Tetragonal Ag2CdSiTe4 from first principles

The starting structure is a calculated one, made by putting other elements into a structure from the Materials Project or the Crystallography Open Database and relaxing it with the learned potential PET-OMat.

How was it computed?
r2SCAN: meta-GGA DFT (our DFT code), gave the structure
HSE06: hybrid DFT (our DFT code), at the r2SCAN geometry

Computing times, on virtual CPUs of a shared AMD EPYC server
Method | k-points | One run
r2SCAN (our DFT code) | 6×6×6 | 1.8 min on 1 CPU
revTPSS (VASP) | 6×6×6 | not given
HSE06 (our DFT code) | 3×3×3 | 46 s on 2 CPUs
r2SCAN0 (our DFT code) | 3×3×3 | 88 s on 2 CPUs
One run is the wall time to compute the 8-atom cell from scratch, at fixed geometry with those k-points, plus any analysis of its bands, orbitals and charges, which differs between methods.

Spin-orbit coupling is left out of the properties listed below, though the crystal holds Te. For the thermal conductivity, force constants were fitted to randomly displaced supercells, with k-meshes of their own, for the phonons' Boltzmann equation with three-phonon, four-phonon and isotope scattering. The crystal is perfect, ordered and at its 0 K volume, and conduction and scattering by electrons are left out. With r2SCAN or PBEsol, half of about 90 measured crystals came within a fifth and nine in ten within a factor of 2, not counting the softest and most anharmonic, for which no value is given. Heat that tunnels between modes is added, by Wigner's formula. A learned potential lacks long-range dipole forces, and is typically 10 to 25% from DFT.

Where are the atoms?
Tetragonal, I-42m (No. 121), with a = 6.307 Å, c = 12.697 Å
Si 2b (0, 0, 1/2)
Ag 4d (0, 1/2, 1/4)
Cd 2a (0, 0, 0)
Te 8i (0.273, 0.273, 0.1211)

What does the calculation predict?
Band gap (eV): r2SCAN gives 0.64, HSE06 gives 1.08
Formation energy (eV/atom): r2SCAN gives −0.222
Volume per atom (Å³): r2SCAN gives 31.57
Mean lattice thermal conductivity at 300 K (W/(m K)): r2SCAN gives 1.11

In r2SCAN the gap is direct; the valence edge is mainly Te p. r2SCAN0 typically makes a semiconductor's gap 0.7 eV too wide. The hybrid r2SCAN0 in our DFT code disagrees on the band gap, giving 1.92 eV. LDA in the program VASP disagrees on the band gap, giving 0.12 eV.

What is known of its stability?
At 0 K, r2SCAN finds no imaginary vibration at the zone centre.